Tetragonal Mg4SnGe from first principles

Mg4SnGe was modelled from Mg4SiGe (P4/mmm) by replacing Si by Sn.

The geometry is from PBEsol (VASP, 520 eV cutoff) under symmetry constraints. Single-point runs followed with the hybrid PBE0 (VASP). Values from the machine-learned potential SevenNet-l3i5 and r2SCAN (VASP) follow a separate relaxation.

Computing times, on virtual CPUs of a shared server
Method | k-points | One run
PBEsol (VASP) | 5×5×4 | 38 s on 1 CPU
r2SCAN (VASP) | 5×5×4 | 62 s on 1 CPU
PBE0 (VASP) | 3×3×2 | 84 s on 1 CPU
SevenNet-l3i5 | n/a | under 1 s on 1 CPU
One run is the wall time to compute the 6-atom cell from scratch, at fixed geometry with those k-points, plus any analysis of its bands, orbitals and charges, which differs between methods.

The crystal is tetragonal (P4/mmm). Its primitive cell in POSCAR format:
Mg4SnGe
1.0
4.6312 0 0
0 4.6312 0
0 0 6.5592
Mg Sn Ge
4 1 1
Direct
0.5 0 0.7601
0 0.5 0.2399
0.5 0 0.2399
0 0.5 0.7601
0.5 0.5 0.5
0 0 0

Band gap (eV): PBEsol gives 0.00, PBE0 gives 0.99, r2SCAN gives 0.19
Formation energy (eV/atom): PBEsol gives −0.231, SevenNet-l3i5 gives −0.217, r2SCAN gives −0.270
Volume per atom (Å³): PBEsol gives 23.45, SevenNet-l3i5 gives 24.22, r2SCAN gives 23.64
Bulk modulus (GPa): PBEsol gives 48, SevenNet-l3i5 gives 46, r2SCAN gives 51
Shear modulus (GPa): PBEsol gives 33, SevenNet-l3i5 gives 16, r2SCAN gives 41
Debye temperature from elasticity (K): PBEsol gives 358, SevenNet-l3i5 gives 251, r2SCAN gives 400
Highest TO phonon at Γ (cm⁻¹): PBEsol gives 304, SevenNet-l3i5 gives 219, r2SCAN gives 319

It has no band gap in PBEsol.

At 0 K, PBEsol finds no imaginary vibration at the zone centre.